Tetragonal Ag5Pd3 from first principles

Ag5Pd3 was modelled from Ni (Fm-3m) by replacing 37.5% of the Ni by Pd in an ordered pattern, then replacing Ni by Ag.

How was it computed?
The geometry is from PBE (Quantum ESPRESSO, 50 Ry cutoff) under symmetry constraints. Values from the machine-learned potential PET-OMat-S follow a separate relaxation.

Computing times, on virtual CPUs of a shared server
Method | k-points | One run
PBE (Quantum ESPRESSO) | 9×9×9 | 3.9 min on 8 CPUs
PET-OMat-S | n/a | under 1 s on 1 CPU
One run is the wall time to compute the 8-atom cell from scratch, at fixed geometry with those k-points, plus any analysis of its bands, orbitals and charges, which differs between methods.

The density of states is a broadened average over interpolated bands, and can be 20% or more from the value at the Fermi level itself.

Where are the atoms?
data_Ag5Pd3
_symmetry_space_group_name_H-M 'I4/mmm'
_symmetry_Int_Tables_number 139
_cell_length_a 5.789
_cell_length_b 5.789
_cell_length_c 8.004
_cell_angle_alpha 90
_cell_angle_beta 90
_cell_angle_gamma 90
loop_
_atom_site_label
_atom_site_fract_x
_atom_site_fract_y
_atom_site_fract_z
Pd1 0 0.5 0
Ag1 0.25 0.25 0.25
Pd2 0 0 0.5
Ag2 0 0 0

What is known of its stability?
At 0 K, PET-OMat-S finds no imaginary vibration in a supercell of 64 atoms.

What does the calculation predict?
Formation energy (eV/atom): PBE gives −0.052, PET-OMat-S gives −0.067
Volume per atom (Å³): PBE gives 16.77, PET-OMat-S gives 16.77
Bulk modulus (GPa): PET-OMat-S gives 113
Density of states at E_F (states/eV per atom): PBE gives 0.35

It has no band gap in PBE.